Relaxed structures: BaSbAs

Films of BaSbAs with (010) faces were cut to different thicknesses. Each has the bulk's composition, and bare surfaces. Indices refer to the conventional cell of the ordered crystal (P21/m). The in-plane lattice was held at the bulk's, and all atoms relaxed.

BaSbAs (P21/m), relaxed in r2SCAN:
{"group": "P2_1/m", "cell": {"a": 4.632, "b": 4.366, "c": 9.991, "beta": 101.56}, "sites": [["As", "2e", 0.4733, 0.75, 0.9351], ["Ba", "2e", 0.088, 0.75, 0.2018], ["Sb", "2e", 0.2975, 0.25, 0.5066]]}

BaSbAs (P21/m), relaxed in PBEsol:
{"group": "P2_1/m", "cell": {"a": 4.525, "b": 4.316, "c": 9.828, "beta": 101.91}, "sites": [["As", "2e", 0.4713, 0.75, 0.9332], ["Ba", "2e", 0.0914, 0.75, 0.2014], ["Sb", "2e", 0.2871, 0.25, 0.5064]]}

The (010) surface of BaSbAs (P21/m), 4.3 Å film, relaxed in r2SCAN:
6
Lattice="9.9927 0.0542 0 -0.9521 4.5324 0 0 0 15.1304" pbc="T T F"
As 0.008 2.369 6.496
Sb 4.858 1.191 6.707
Ba 7.18 4.159 6.737
Ba 1.86 0.428 8.394
Sb 4.183 3.396 8.423
As 9.033 2.217 8.634

The (010) surface of BaSbAs (P21/m), 4.3 Å film, relaxed in PBEsol:
6
Lattice="9.8269 0.0293 0 -0.947 4.4247 0 0 0 15.1304" pbc="T T F"
As 0.055 2.328 6.515
Sb 4.757 1.144 6.694
Ba 7.055 4.035 6.695
Ba 1.824 0.419 8.436
Sb 4.123 3.31 8.437
As 8.825 2.126 8.616

The (010) surface of BaSbAs (P21/m), 6.4 Å film, relaxed in r2SCAN:
9
Lattice="9.9927 0.0542 0 -0.9521 4.5324 0 0 0 17.2609" pbc="T T F"
Ba 7.224 4.186 6.261
As -0.043 2.342 6.64
Sb 4.799 1.256 6.743
Ba 1.872 0.392 8.63
As 8.647 2.113 8.63
Sb 4.811 3.616 8.63
Sb 4.799 1.256 10.518
As -0.043 2.342 10.621
Ba 7.224 4.186 11

The (010) surface of BaSbAs (P21/m), 6.4 Å film, relaxed in PBEsol:
9
Lattice="9.8269 0.0293 0 -0.947 4.4247 0 0 0 17.2609" pbc="T T F"
Ba 7.105 4.059 6.265
As -0.038 2.293 6.65
Sb 4.707 1.21 6.746
Ba 1.821 0.387 8.63
As 8.449 2.03 8.63
Sb 4.767 3.531 8.63
Sb 4.707 1.21 10.515
As -0.038 2.293 10.611
Ba 7.105 4.059 10.996

The (010) surface of BaSbAs (P21/m), 8.5 Å film, relaxed in r2SCAN:
12
Lattice="9.9927 0.0542 0 -0.9521 4.5324 0 0 0 19.3913" pbc="T T F"
Ba 7.257 4.173 6.388
Sb 4.953 1.219 6.59
As -0.053 2.34 6.711
Ba 1.978 0.433 8.41
Sb 4.427 3.455 8.393
As 8.717 2.133 8.762
As 0.323 2.453 10.63
Sb 4.614 1.131 10.998
Ba 7.062 4.154 10.981
As 9.093 2.247 12.68
Sb 4.087 3.368 12.801
Ba 1.784 0.414 13.004

The (010) surface of BaSbAs (P21/m), 8.5 Å film, relaxed in PBEsol:
12
Lattice="9.8269 0.0293 0 -0.947 4.4247 0 0 0 19.3913" pbc="T T F"
Ba 7.108 4.043 6.417
Sb 4.868 1.177 6.658
As -0.047 2.291 6.714
Ba 1.919 0.422 8.435
Sb 4.346 3.364 8.479
As 8.542 2.054 8.758
As 0.338 2.4 10.634
Sb 4.534 1.09 10.913
Ba 6.961 4.032 10.957
As 8.927 2.163 12.677
Sb 4.012 3.277 12.733
Ba 1.772 0.411 12.975

The (010) surface of BaSbAs (P21/m), 10.7 Å film, relaxed in r2SCAN:
15
Lattice="9.9927 0.0542 0 -0.9521 4.5324 0 0 0 21.5217" pbc="T T F"
Ba 7.261 4.185 6.442
As -0.021 2.362 6.732
Sb 5.062 1.277 6.779
Ba 1.939 0.437 8.491
Sb 4.165 3.318 8.577
As 8.721 2.161 8.768
Sb 4.849 1.344 10.761
As 0.253 2.442 10.761
Ba 7.055 4.179 10.761
As 8.721 2.161 12.754
Sb 4.165 3.318 12.944
Ba 1.939 0.437 13.031
Sb 5.062 1.277 14.743
As -0.021 2.362 14.79
Ba 7.261 4.185 15.08

The (010) surface of BaSbAs (P21/m), 10.7 Å film, relaxed in PBEsol:
15
Lattice="9.8269 0.0293 0 -0.947 4.4247 0 0 0 21.5217" pbc="T T F"
Ba 7.132 4.059 6.466
As -0.004 2.317 6.747
Sb 4.999 1.225 6.864
Ba 1.885 0.44 8.542
Sb 4.067 3.294 8.649
As 8.539 2.066 8.76
Sb 4.799 1.211 10.761
As 0.24 2.385 10.761
Ba 6.951 4.031 10.761
As 8.539 2.066 12.761
Sb 4.067 3.294 12.873
Ba 1.885 0.44 12.98
Sb 4.999 1.225 14.658
As -0.004 2.317 14.775
Ba 7.132 4.059 15.056
